Crystal record: Zr4N (Pm-3m)

The starting structure is a calculated one from the Alexandria database (agm003298309).

r2SCAN: meta-GGA DFT (our DFT code), gave the structure
PBEsol: plane-wave DFT (our DFT code), relaxed for itself

Computing times, on virtual CPUs of a shared AMD EPYC server
Method | k-points | One run
r2SCAN (our DFT code) | 8×8×8 | 20 s on 1 CPU
r2SCAN (VASP) | 8×8×8 | not given
PBEsol (our DFT code) | 8×8×8 | 8.9 s on 1 CPU
r2SCAN+SOC (VASP) | 8×8×8 | not given
SCAN (VASP) | 8×8×8 | not given
TM (VASP) | 8×8×8 | not given
HSE06 (our DFT code) | 7×7×7 | 50 s on 4 CPUs
One run is the wall time to compute the 5-atom cell from scratch, at fixed geometry with those k-points, plus any analysis of its bands, orbitals and charges, which differs between methods.

The plasma energy is the unscreened one, from the bands' slopes on the Fermi surface, which was sampled on a fine grid of its own, and not on the k-mesh. It is not the plasmon's energy, which is shifted by transitions between bands. Among metals that have been measured, Drude fits to optical data mostly come within 10% of such values for simple and noble metals. They are up to about 40% lower for transition metals and their compounds, and lower still for strongly correlated ones. The product ρλ of resistivity and mean free path follows from the Fermi surface alone, which was sampled on a fine grid of its own, and not on the k-mesh. It assumes one mean free path λ for all electrons, and gives neither ρ nor λ by itself. The smaller it is, the less resistivity a thin film's or wire's surfaces add. As a guide to real films it is rough: among metals that have been measured, fits to resistivity against thickness match it for some, and are larger for most, at times tenfold.

The crystal is cubic (Pm-3m). Its primitive cell in extended XYZ format, in Å:
5
Lattice="4.5595 0 0 0 4.5595 0 0 0 4.5595" pbc="T T T"
N 2.28 2.28 2.28
Zr 0 0 0
Zr 0 2.28 2.28
Zr 2.28 0 2.28
Zr 2.28 2.28 0

Method | Formation energy (eV/atom) | Volume per atom (Å³) | Drude plasma energy (mean over directions), in eV | Resistivity times mean free path, ρλ (mean over directions), in 10⁻¹⁶ Ω m²
r2SCAN | −0.800 | 18.96 | 4.45 | 10.8
PBEsol | −0.806 | 18.34 | 4.64 | 10.3

It has no band gap in r2SCAN, and the states at the Fermi level are mainly Zr d. It has none in HSE06 either.

At 0 K, PBEsol finds an imaginary vibration in a supercell of 1080 atoms, which may only come from too few k-points, though local-orbital PBEsol in the program CP2K finds no imaginary vibration at the zone centre.